Relaxed structures: Al8P7As

The amount of Sn in Al8P7As was varied, by putting it in place of one Al atom (site 5 of 8) in cells of 32 and 16 atoms. In each cell the atoms and the lattice relaxed.

Sn substituting for Al (site 5 of 8) in Al8P7As (Cm), 6.25% Sn, relaxed in PBEsol (VASP):
32
Lattice="6.7152 1.9392 0.0333 0.0003 7.7556 0.0003 -2.3118 3.8783 13.2094" pbc="T T T"
P 1.076 3.893 0.202
P 1.075 7.76 0.197
Al 1.763 1.947 1.409
Al 1.757 5.828 1.431
Al 4.317 1.928 1.782
Al 4.315 5.807 1.781
As 4.987 3.868 3.128
As 4.984 7.744 3.131
P 0.594 1.948 3.489
P 0.588 5.829 3.509
Al 1.217 3.884 4.724
Al 1.211 7.771 4.734
Al 3.741 3.86 5.253
Al 3.733 7.761 5.256
P 4.452 5.812 6.44
P 4.433 9.687 6.472
P -0.061 3.81 6.758
P -0.079 7.838 6.761
Sn 0.755 5.828 8.097
Al 0.632 9.698 8.093
Al 3.4 5.805 8.547
Al 3.189 9.691 8.493
P 3.871 7.777 9.752
P 3.887 11.597 9.758
P -0.623 9.699 10.12
P -0.663 5.828 10.219
Al 0.051 7.795 11.403
Al 0.047 11.609 11.395
Al 2.613 7.746 11.788
Al 2.61 11.626 11.78
P 3.294 5.806 12.995
P 3.295 9.688 12.993

Sn substituting for Al (site 5 of 8) in Al8P7As (Cm), 12.5% Sn, relaxed in PBEsol (VASP):
16
Lattice="0 -3.8827 0 -6.7618 1.9413 -0.0509 2.2933 0 -13.2207" pbc="T T T"
P -3.398 -1.941 -13.07
Al -2.705 0 -11.854
Al -0.147 0 -11.471
As 0.531 -1.941 -10.127
P -3.897 0 -9.791
Al -3.248 -1.941 -8.587
Al -0.744 -1.941 -8.018
P -0.019 0 -6.825
P -4.557 -1.941 -6.561
Sn -3.642 0 -5.155
Al -1.025 0 -4.709
P -0.521 -1.941 -3.459
P -5.076 0 -3.051
Al -4.367 -1.941 -1.83
Al -1.813 -1.941 -1.431
P -1.12 0 -0.234
